Relaxed structures: MgCl2

In a sheet of MgCl2, a fraction x of the Cl atoms was replaced by Br. Every composition used one cell of 9 atoms with 6 of these sites, and the atoms and the in-plane lattice relaxed.

A sheet of Mg3BrCl5, relaxed in PBEsol (VASP):
9
Lattice="5.4688 -3.1574 0 0 6.3149 0 0 0 15.7933" pbc="T T F"
Br 1.823 1.052 6.347
Cl 3.646 -2.105 6.564
Cl 0 4.21 6.564
Mg 3.666 -0.011 7.92
Mg 5.449 3.146 7.92
Mg 1.823 3.18 7.92
Cl 1.823 -1.036 9.279
Cl 0.014 2.097 9.279
Cl 3.632 2.097 9.279

A sheet of Mg3Br4Cl2, relaxed in PBEsol (VASP):
9
Lattice="5.6161 -3.2435 0 0 6.487 0 0 0 15.8761" pbc="T T F"
Br 1.858 1.073 6.408
Br 0.014 4.316 6.408
Cl 3.744 -2.146 6.619
Mg 3.744 0 7.938
Mg 1.92 3.243 7.938
Mg 5.568 3.243 7.938
Cl 3.744 2.146 9.257
Br 1.858 -1.073 9.468
Br 0.014 2.17 9.468

A sheet of Mg3Br5Cl, relaxed in PBEsol (VASP):
9
Lattice="5.6681 -3.2725 0 0 6.545 0 0 0 15.9037" pbc="T T F"
Br 3.779 -2.166 6.458
Br 1.876 1.083 6.458
Br 0.014 4.356 6.458
Mg 3.779 0.03 7.975
Mg 1.915 3.258 7.975
Mg 5.642 3.258 7.975
Cl 3.779 2.182 9.283
Br 1.889 -1.091 9.491
Br 0 2.182 9.491

A sheet of MgBr2, relaxed in PBEsol (VASP):
9
Lattice="5.7173 -3.3009 0 0 6.6018 0 0 0 15.9313" pbc="T T F"
Br 3.812 -2.201 6.461
Br 1.906 1.1 6.461
Br 0 4.401 6.461
Mg 0 0 7.966
Mg 3.812 0 7.966
Mg 1.906 3.301 7.966
Br 1.906 -1.1 9.47
Br 0 2.201 9.47
Br 3.812 2.201 9.47
